Relaxed structures: Ru3CoAl4

Biaxial strain was applied to Ru3CoAl4 in the (110) plane. Positive strain is tensile. Indices refer to the conventional cell of the ordered crystal (I4/mmm). On the cubic axes of the simpler crystal in which Co and Ru aren't told apart, (110) is of the type {100}. The atoms and the rest of the lattice relaxed, so that the only stress is the imposed one.

Ru3CoAl4 (I4/mmm), relaxed in r2SCAN (VASP):
{"group": "I4/mmm", "cell": {"a": 4.163, "c": 11.831}, "sites": [["Al", "8g", 0, 0.5, 0.1225], ["Co", "2a", 0, 0, 0], ["Ru", "2b", 0, 0, 0.5], ["Ru", "4e", 0, 0, 0.2492]]}

Ru3CoAl4 (I4/mmm), relaxed in PBEsol (VASP):
{"group": "I4/mmm", "cell": {"a": 4.156, "c": 11.81}, "sites": [["Al", "8g", 0, 0.5, 0.1226], ["Co", "2a", 0, 0, 0], ["Ru", "2b", 0, 0, 0.5], ["Ru", "4e", 0, 0, 0.2495]]}

Ru3CoAl4 (I4/mmm), relaxed in LDA (SIESTA):
{"group": "I4/mmm", "cell": {"a": 4.132, "c": 11.729}, "sites": [["Al", "8g", 0, 0.5, 0.1223], ["Co", "2a", 0, 0, 0], ["Ru", "2b", 0, 0, 0.5], ["Ru", "4e", 0, 0, 0.2492]]}

Ru3CoAl4 (I4/mmm), +0.5% biaxial strain in the (110) plane, relaxed in r2SCAN (VASP):
{"group": "Fmmm", "cell": {"a": 5.864, "b": 5.918, "c": 11.889}, "sites": [["Al", "16j", 0.25, 0.25, 0.1225], ["Co", "4a", 0, 0, 0], ["Ru", "4b", 0, 0, 0.5], ["Ru", "8i", 0, 0, 0.2493]]}

Ru3CoAl4 (I4/mmm), +0.5% biaxial strain in the (110) plane, relaxed in PBEsol (VASP):
{"group": "Fmmm", "cell": {"a": 5.853, "b": 5.907, "c": 11.869}, "sites": [["Al", "16j", 0.25, 0.25, 0.1225], ["Co", "4a", 0, 0, 0], ["Ru", "4b", 0, 0, 0.5], ["Ru", "8i", 0, 0, 0.2496]]}

Ru3CoAl4 (I4/mmm), +0.5% biaxial strain in the (110) plane, relaxed in LDA (SIESTA):
{"group": "Fmmm", "cell": {"a": 5.819, "b": 5.872, "c": 11.788}, "sites": [["Al", "16j", 0.25, 0.25, 0.1223], ["Co", "4a", 0, 0, 0], ["Ru", "4b", 0, 0, 0.5], ["Ru", "8i", 0, 0, 0.2493]]}

Ru3CoAl4 (I4/mmm), +1% biaxial strain in the (110) plane, relaxed in r2SCAN (VASP):
{"group": "Fmmm", "cell": {"a": 5.842, "b": 5.947, "c": 11.948}, "sites": [["Al", "16j", 0.25, 0.25, 0.1225], ["Co", "4a", 0, 0, 0], ["Ru", "4b", 0, 0, 0.5], ["Ru", "8i", 0, 0, 0.2494]]}

Ru3CoAl4 (I4/mmm), +1% biaxial strain in the (110) plane, relaxed in PBEsol (VASP):
{"group": "Fmmm", "cell": {"a": 5.829, "b": 5.937, "c": 11.928}, "sites": [["Al", "16j", 0.25, 0.25, 0.1225], ["Co", "4a", 0, 0, 0], ["Ru", "4b", 0, 0, 0.5], ["Ru", "8i", 0, 0, 0.2497]]}

Ru3CoAl4 (I4/mmm), +1% biaxial strain in the (110) plane, relaxed in LDA (SIESTA):
{"group": "Fmmm", "cell": {"a": 5.795, "b": 5.901, "c": 11.847}, "sites": [["Al", "16j", 0.25, 0.25, 0.1222], ["Co", "4a", 0, 0, 0], ["Ru", "4b", 0, 0, 0.5], ["Ru", "8i", 0, 0, 0.2495]]}

Ru3CoAl4 (I4/mmm), +1.5% biaxial strain in the (110) plane, relaxed in r2SCAN (VASP):
{"group": "Fmmm", "cell": {"a": 5.82, "b": 5.976, "c": 12.007}, "sites": [["Al", "16j", 0.25, 0.25, 0.1225], ["Co", "4a", 0, 0, 0], ["Ru", "4b", 0, 0, 0.5], ["Ru", "8i", 0, 0, 0.2495]]}

Ru3CoAl4 (I4/mmm), +1.5% biaxial strain in the (110) plane, relaxed in PBEsol (VASP):
{"group": "Fmmm", "cell": {"a": 5.806, "b": 5.966, "c": 11.987}, "sites": [["Al", "16j", 0.25, 0.25, 0.1225], ["Co", "4a", 0, 0, 0], ["Ru", "4b", 0, 0, 0.5], ["Ru", "8i", 0, 0, 0.2498]]}

Ru3CoAl4 (I4/mmm), +1.5% biaxial strain in the (110) plane, relaxed in LDA (SIESTA):
{"group": "Fmmm", "cell": {"a": 5.769, "b": 5.931, "c": 11.905}, "sites": [["Al", "16j", 0.25, 0.25, 0.1222], ["Co", "4a", 0, 0, 0], ["Ru", "4b", 0, 0, 0.5], ["Ru", "8i", 0, 0, 0.2496]]}

Ru3CoAl4 (I4/mmm), +1.5% biaxial strain in the (110) plane, other dimensions held, relaxed in r2SCAN (VASP):
{"group": "Fmmm", "cell": {"a": 5.888, "b": 5.976, "c": 12.007}, "sites": [["Al", "16j", 0.25, 0.25, 0.1227], ["Co", "4a", 0, 0, 0], ["Ru", "4b", 0, 0, 0.5], ["Ru", "8i", 0, 0, 0.2494]]}

Ru3CoAl4 (I4/mmm), +1.5% biaxial strain in the (110) plane, other dimensions held, relaxed in PBEsol (VASP):
{"group": "Fmmm", "cell": {"a": 5.878, "b": 5.966, "c": 11.987}, "sites": [["Al", "16j", 0.25, 0.25, 0.1227], ["Co", "4a", 0, 0, 0], ["Ru", "4b", 0, 0, 0.5], ["Ru", "8i", 0, 0, 0.2498]]}

Ru3CoAl4 (I4/mmm), +1.5% biaxial strain in the (110) plane, other dimensions held, relaxed in LDA (SIESTA):
{"group": "Fmmm", "cell": {"a": 5.843, "b": 5.931, "c": 11.905}, "sites": [["Al", "16j", 0.25, 0.25, 0.1224], ["Co", "4a", 0, 0, 0], ["Ru", "4b", 0, 0, 0.5], ["Ru", "8i", 0, 0, 0.2496]]}
